Relaxed structures: AgCNS

In AgCNS, one N atom in 8 was replaced by Ge, Se or Te. All runs used one cell of 32 atoms, in which the atoms and the lattice relaxed.

Ge substituting for N in AgCNS (Pnnm), 1 in 8, spin-polarized, relaxed in HSE06:
32
Lattice="-7.4323 -0.0408 -4.2133 7.4323 0.0408 -4.2133 -0.0715 -11.7757 0" pbc="T T T"
Ag -2.065 -7.846 -6.407
N -1.809 -5.646 -6.41
C -1.311 -4.601 -6.353
S 0.551 -8.642 -6.333
C 1.261 -7.145 -6.265
S -0.579 -3.115 -6.253
N 1.764 -6.102 -6.238
Ag 1.993 -3.918 -6.105
N -2.037 -11.565 -4.213
N 5.186 -11.557 -4.213
C -2.456 -10.486 -4.213
C 4.795 -10.468 -4.213
Ag 1.542 -9.787 -4.213
Ag -5.581 -9.664 -4.213
S -3.067 -8.937 -4.213
S 4.175 -8.926 -4.213
S -4.228 -3.132 -4.213
S 3.149 -2.699 -4.213
Ag -1.801 -2.005 -4.213
C -5.032 -1.733 -4.213
Ag 6.518 -1.655 -4.213
C 2.368 -1.238 -4.213
Ge -6.132 -0.327 -4.213
N 1.845 -0.202 -4.213
Ag 1.993 -3.918 -2.321
C 1.261 -7.145 -2.161
N 1.764 -6.102 -2.189
S -0.579 -3.115 -2.173
S 0.551 -8.642 -2.094
C -1.311 -4.601 -2.074
Ag -2.065 -7.846 -2.019
N -1.809 -5.646 -2.017

Ge substituting for N in AgCNS (Pnnm), 1 in 8, spin-polarized, relaxed in PBEsol:
32
Lattice="-7.0971 -0.0407 -4.0003 7.0971 0.0407 -4.0003 -0.0652 -11.6079 0" pbc="T T T"
Ag -2.055 -7.66 -6.088
N -1.765 -5.545 -6.063
S 0.411 -8.532 -6.003
C -1.216 -4.509 -6.015
S -0.437 -3.047 -5.95
C 1.181 -7.067 -5.924
N 1.742 -6.037 -5.892
Ag 2.036 -3.926 -5.84
N -1.888 -11.388 -4
N 4.912 -11.372 -4
C -2.356 -10.313 -4
C 4.512 -10.271 -4
Ag 1.376 -9.746 -4
Ag -5.422 -9.564 -4
S -3.016 -8.785 -4
S 3.854 -8.747 -4
S -3.925 -3.136 -4
S 3.159 -2.688 -4
Ag -1.638 -1.914 -4
C -4.698 -1.702 -4
Ag 6.12 -1.598 -4
C 2.315 -1.263 -4
Ge -5.873 -0.351 -4
N 1.731 -0.244 -4
Ag 2.036 -3.926 -2.16
C 1.181 -7.067 -2.076
N 1.742 -6.037 -2.108
S -0.437 -3.047 -2.05
S 0.411 -8.532 -1.998
C -1.216 -4.509 -1.986
Ag -2.055 -7.66 -1.913
N -1.765 -5.545 -1.937

Ge substituting for N in AgCNS (Pnnm), 1 in 8, spin-polarized, relaxed in r2SCAN:
32
Lattice="-7.1318 -0.1177 -3.9988 7.1318 0.1177 -3.9988 -0.1912 -11.6404 0" pbc="T T T"
Ag -2.345 -7.531 -6.276
N -1.885 -5.41 -6.114
S 0.143 -8.561 -6.028
C -1.23 -4.446 -6.031
C 1.033 -7.177 -5.912
N 1.696 -6.218 -5.856
S -0.332 -3.068 -5.923
Ag 2.177 -4.09 -5.801
N 4.825 -11.28 -3.999
N -1.917 -11.2 -3.999
C -2.46 -10.165 -3.999
C 4.323 -10.23 -3.999
Ag 0.99 -9.943 -3.999
Ag -5.564 -9.683 -3.999
S 3.527 -8.778 -3.999
S -3.205 -8.687 -3.999
S -3.814 -3.255 -3.999
S 3.316 -2.711 -3.999
C -4.58 -1.827 -3.999
Ag -1.556 -1.75 -3.999
Ag 6.255 -1.471 -3.999
C 2.353 -1.37 -3.999
Ge -5.738 -0.471 -3.999
N 1.673 -0.42 -3.999
Ag 2.177 -4.09 -2.196
C 1.033 -7.177 -2.085
N 1.696 -6.218 -2.142
S -0.332 -3.068 -2.074
S 0.143 -8.561 -1.97
C -1.23 -4.446 -1.967
N -1.885 -5.41 -1.884
Ag -2.345 -7.531 -1.721

Se substituting for N in AgCNS (Pnnm), 1 in 8, spin-polarized, relaxed in HSE06:
32
Lattice="-7.376 -0.0044 -4.2244 7.376 0.0044 -4.2244 -0.0106 -11.7492 0" pbc="T T T"
Ag -1.991 -7.844 -6.371
S 0.61 -8.646 -6.348
C 1.31 -7.143 -6.311
N 1.803 -6.095 -6.303
N -1.76 -5.647 -6.311
C -1.275 -4.596 -6.319
Ag 2.011 -3.893 -6.322
S -0.571 -3.093 -6.343
N -1.797 -11.516 -4.224
N 5.261 -11.497 -4.224
C -2.3 -10.473 -4.224
C 4.852 -10.414 -4.224
Ag 1.595 -9.782 -4.224
Ag -5.509 -9.696 -4.224
S -3.018 -8.972 -4.224
S 4.224 -8.878 -4.224
S -4.178 -2.861 -4.224
S 3.084 -2.78 -4.224
Ag -1.627 -1.989 -4.224
Ag 5.733 -1.945 -4.224
C -4.769 -1.334 -4.224
C 2.379 -1.276 -4.224
Se -6.276 -0.438 -4.224
N 1.902 -0.221 -4.224
S 0.61 -8.646 -2.101
Ag -1.991 -7.844 -2.078
C 1.31 -7.143 -2.138
N 1.803 -6.095 -2.146
N -1.76 -5.647 -2.137
C -1.275 -4.596 -2.13
Ag 2.011 -3.893 -2.127
S -0.571 -3.093 -2.106

Se substituting for N in AgCNS (Pnnm), 1 in 8, spin-polarized, relaxed in PBEsol:
32
Lattice="-7.0498 -0.0241 -4.0382 7.0498 0.0241 -4.0382 -0.0371 -11.5486 0" pbc="T T T"
S 0.437 -8.533 -6.063
Ag -2.022 -7.636 -6.1
Ag 2.009 -3.899 -6.075
S -0.443 -3.007 -6.06
C 1.198 -7.06 -6.017
N 1.745 -6.023 -6.006
N -1.741 -5.523 -6.029
C -1.2 -4.483 -6.03
N -1.669 -11.276 -4.038
N 5.001 -11.264 -4.038
C -2.227 -10.245 -4.038
C 4.554 -10.181 -4.038
Ag 1.405 -9.706 -4.038
Ag -5.376 -9.576 -4.038
S -3.001 -8.773 -4.038
S 3.876 -8.667 -4.038
S -3.885 -2.891 -4.038
S 3.056 -2.788 -4.038
Ag -1.478 -1.868 -4.038
Ag 5.528 -1.831 -4.038
C -4.44 -1.338 -4.038
C 2.303 -1.308 -4.038
Se -5.984 -0.481 -4.038
N 1.781 -0.259 -4.038
C 1.198 -7.06 -2.059
N 1.745 -6.023 -2.071
S 0.437 -8.533 -2.013
Ag -2.022 -7.636 -1.977
N -1.741 -5.523 -2.048
C -1.2 -4.483 -2.046
Ag 2.009 -3.899 -2.001
S -0.443 -3.007 -2.017

Se substituting for N in AgCNS (Pnnm), 1 in 8, spin-polarized, relaxed in r2SCAN:
32
Lattice="-7.0953 -0.1203 -4.0457 7.0953 0.1203 -4.0457 -0.1948 -11.5781 0" pbc="T T T"
Ag -2.341 -7.508 -6.237
Ag 2.153 -4.057 -6.167
S 0.15 -8.555 -6.091
S -0.339 -3.033 -6.069
C 1.035 -7.163 -6.023
N 1.69 -6.197 -5.997
N -1.888 -5.386 -6.034
C -1.229 -4.422 -6.031
N -1.774 -11.101 -4.046
N 4.911 -11.127 -4.046
C -2.402 -10.116 -4.046
C 4.367 -10.097 -4.046
Ag 1.034 -9.892 -4.046
Ag -5.573 -9.705 -4.046
S -3.249 -8.695 -4.046
S 3.559 -8.652 -4.046
S -3.735 -2.988 -4.046
S 3.171 -2.862 -4.046
Ag -1.293 -1.698 -4.046
Ag 5.579 -1.713 -4.046
C -4.344 -1.466 -4.046
C 2.33 -1.437 -4.046
Se -5.896 -0.627 -4.046
N 1.734 -0.435 -4.046
C 1.035 -7.163 -2.068
N 1.69 -6.197 -2.094
N -1.888 -5.386 -2.058
C -1.229 -4.422 -2.06
S 0.15 -8.555 -2.001
S -0.339 -3.033 -2.023
Ag -2.341 -7.508 -1.854
Ag 2.153 -4.057 -1.925
